Relaxed structures: Zr4ZnN3

One point defect at a time was put into Zr4ZnN3: Zn vacancy; Zr vacancy (6-fold site); Zn interstitial. The perfect cell has 48 atoms. Its lattice was held, and the atoms relaxed.

A neutral Zn vacancy in Zr4ZnN3 (P63/mmc), 48-atom cell, relaxed in r2SCAN:
{"group": "P-62m", "cell": {"a": 5.644, "c": 24.58}, "sites": [["N", "2e", 0, 0, 0.3563], ["N", "4h", "1/3", "2/3", 0.3564], ["N", "6i", 0, 0.3373, 0.141], ["N", "6i", 0, 0.6677, 0.2481], ["Zn", "2c", "1/3", "2/3", 0], ["Zn", "3g", 0, 0.3317, 0.5], ["Zr", "2e", 0, 0, 0.193], ["Zr", "4h", "1/3", "2/3", 0.193], ["Zr", "6i", 0, 0.3334, 0.3039], ["Zr", "6i", 0, 0.6647, 0.0889], ["Zr", "6i", 0, 0.6665, 0.4073]]}

A neutral Zn vacancy in Zr4ZnN3 (P63/mmc), 48-atom cell, relaxed in PBEsol:
{"group": "P-62m", "cell": {"a": 5.602, "c": 24.383}, "sites": [["N", "2e", 0, 0, 0.3567], ["N", "4h", "1/3", "2/3", 0.3569], ["N", "6i", 0, 0.3367, 0.1402], ["N", "6i", 0, 0.6675, 0.248], ["Zn", "2c", "1/3", "2/3", 0], ["Zn", "3g", 0, 0.3321, 0.5], ["Zr", "2e", 0, 0, 0.193], ["Zr", "4h", "1/3", "2/3", 0.1932], ["Zr", "6i", 0, 0.3334, 0.3035], ["Zr", "6i", 0, 0.6645, 0.0892], ["Zr", "6i", 0, 0.6666, 0.4069]]}

A neutral Zr vacancy (6-fold site) in Zr4ZnN3 (P63/mmc), 48-atom cell, relaxed in r2SCAN:
{"group": "P31m", "cell": {"a": 5.644, "c": 24.58}, "sites": [["N", "1a", 0, 0, 0.6074], ["N", "1a", 0, 0, 0.8925], ["N", "2b", "1/3", "2/3", 0.6074], ["N", "2b", "1/3", "2/3", 0.8941], ["N", "3c", 0, 0.3335, 0.3923], ["N", "3c", 0, 0.3521, 0.11], ["N", "3c", 0, 0.6504, 0.9984], ["N", "3c", 0, 0.6665, 0.4998], ["Zn", "1a", 0, 0, 0.2507], ["Zn", "2b", "1/3", "2/3", 0.2483], ["Zn", "3c", 0, 0.336, 0.7504], ["Zr", "1a", 0, 0, 0.4445], ["Zr", "2b", "1/3", "2/3", 0.0533], ["Zr", "2b", "1/3", "2/3", 0.4446], ["Zr", "3c", 0, 0.3242, 0.9477], ["Zr", "3c", 0, 0.3332, 0.5552], ["Zr", "3c", 0, 0.6664, 0.3411], ["Zr", "3c", 0, 0.6667, 0.8421], ["Zr", "3c", 0, 0.667, 0.6584], ["Zr", "3c", 0, 0.6811, 0.1561]]}

A neutral Zr vacancy (6-fold site) in Zr4ZnN3 (P63/mmc), 48-atom cell, relaxed in PBEsol:
{"group": "P31m", "cell": {"a": 5.602, "c": 24.383}, "sites": [["N", "1a", 0, 0, 0.608], ["N", "1a", 0, 0, 0.8918], ["N", "2b", "1/3", "2/3", 0.608], ["N", "2b", "1/3", "2/3", 0.8936], ["N", "3c", 0, 0.3336, 0.3918], ["N", "3c", 0, 0.349, 0.1102], ["N", "3c", 0, 0.6534, 0.9987], ["N", "3c", 0, 0.6665, 0.4998], ["Zn", "1a", 0, 0, 0.2503], ["Zn", "2b", "1/3", "2/3", 0.2484], ["Zn", "3c", 0, 0.3362, 0.7505], ["Zr", "1a", 0, 0, 0.4447], ["Zr", "2b", "1/3", "2/3", 0.0528], ["Zr", "2b", "1/3", "2/3", 0.4448], ["Zr", "3c", 0, 0.3238, 0.9479], ["Zr", "3c", 0, 0.3332, 0.555], ["Zr", "3c", 0, 0.6664, 0.3414], ["Zr", "3c", 0, 0.6666, 0.8426], ["Zr", "3c", 0, 0.6671, 0.6582], ["Zr", "3c", 0, 0.68, 0.1555]]}

A neutral Zn interstitial in Zr4ZnN3 (P63/mmc), 48-atom cell, relaxed in r2SCAN:
{"group": "Amm2", "cell": {"a": 24.58, "b": 9.776, "c": 5.644}, "sites": [["N", "4c", 0.1408, 0, 0.6694], ["N", "4c", 0.2481, 0, 0.338], ["N", "4c", 0.3546, 0, 0.0014], ["N", "8f", 0.1408, 0.166, 0.1715], ["N", "8f", 0.2482, 0.1667, 0.8375], ["N", "8f", 0.3536, 0.1665, 0.5052], ["Zn", "2a", 0, 0, 0.9823], ["Zn", "4d", 0, 0.1772, 0.5149], ["Zn", "4e", 0.5, 0.1249, 0.564], ["Zn", "4e", 0.5, 0.1278, 0.122], ["Zr", "4c", 0.0888, 0, 0.3375], ["Zr", "4c", 0.1926, 0, 0.0052], ["Zr", "4c", 0.3028, 0, 0.6711], ["Zr", "4c", 0.4045, 0, 0.3383], ["Zr", "8f", 0.0912, 0.1667, 0.8379], ["Zr", "8f", 0.1927, 0.1662, 0.5035], ["Zr", "8f", 0.3025, 0.1665, 0.17], ["Zr", "8f", 0.4062, 0.1704, 0.8398]]}

A neutral Zn interstitial in Zr4ZnN3 (P63/mmc), 48-atom cell, relaxed in PBEsol:
{"group": "Amm2", "cell": {"a": 24.383, "b": 9.703, "c": 5.602}, "sites": [["N", "4c", 0.1447, 0, 0.6603], ["N", "4c", 0.2519, 0, 0.3238], ["N", "4c", 0.3598, 0, 0.9913], ["N", "8f", 0.1458, 0.1665, 0.1566], ["N", "8f", 0.2519, 0.1667, 0.8243], ["N", "8f", 0.3598, 0.1665, 0.4908], ["Zn", "2b", 0.5, 0, 0.6633], ["Zn", "4d", 0, 0.1251, 0.0977], ["Zn", "4d", 0, 0.1275, 0.5415], ["Zn", "4e", 0.5, 0.169, 0.155], ["Zr", "4c", 0.0958, 0, 0.3237], ["Zr", "4c", 0.1975, 0, 0.9905], ["Zr", "4c", 0.3071, 0, 0.6573], ["Zr", "4c", 0.4097, 0, 0.3243], ["Zr", "8f", 0.0943, 0.1702, 0.8223], ["Zr", "8f", 0.1978, 0.1666, 0.4917], ["Zr", "8f", 0.3071, 0.1665, 0.1579], ["Zr", "8f", 0.4091, 0.1667, 0.8239]]}
